ZrSi3Ge4 (Cm)

ZrSi3Ge4 was derived from SnSi3Ge4 (Cm; itself made from SiGe by substitution) by replacing Sn by Zr.

VASP relaxed the cell in r2SCAN, with PBE PAW potentials (Si, Ge_d, Zr_sv), a 500 eV cutoff, Gaussian smearing of 0.1 eV. A copy was also relaxed with the machine-learned potential PET-MAD-S 1.6.

Computing times, on virtual CPUs of a shared server
Method | k-points | One run
r2SCAN (VASP) | 10×6×10 | not given
r2SCAN (GPAW) | 10×6×10 | 8.7 min on 8 CPUs
PET-MAD-S 1.6 | n/a | under 1 s on 1 CPU
One run is the wall time to compute the 8-atom cell from scratch, at fixed geometry with those k-points, plus any analysis of its bands, orbitals and charges, which differs between methods.

An atom moved by 1.2 Å as the cell relaxed, so its bonds may not be those that it was built with. The cell's proportions changed by 71% as it relaxed. The density of states is a broadened average over interpolated bands, and can be 20% or more from the value at the Fermi level itself.

{"space_group": "Cm (No. 8)", "abc_angstrom": [13.822, 3.853, 5.623], "angles": [90, 90.1, 90], "sites": [["Si", "2a", 0.962, 0, 0.7469], ["Si", "2a", 0.368, 0, 0.222], ["Si", "2a", 0.6492, 0, 0.0566], ["Ge", "2a", 0.815, 0, 0.5173], ["Ge", "2a", 0.9801, 0, 0.1796], ["Ge", "2a", 0.2473, 0, 0.9186], ["Ge", "2a", 0.5608, 0, 0.691], ["Zr", "2a", 0.1676, 0, 0.418]]}

Property | r2SCAN | PET-MAD-S 1.6
Formation energy (eV/atom) | 0.000 | 0.005
Volume per atom (Å³) | 18.72 | 18.80
Bulk modulus (GPa) | n/a | 79
Density of states at E_F (states/eV per atom) | 0.18 | n/a

It has no band gap in r2SCAN, and the states at the Fermi level are mainly Ge p and Zr d. The tight-binding model GFN1-xTB has no result, as it failed a test of convergence.

At 0 K, PET-MAD-S 1.6 finds no imaginary vibration in a supercell of 64 atoms.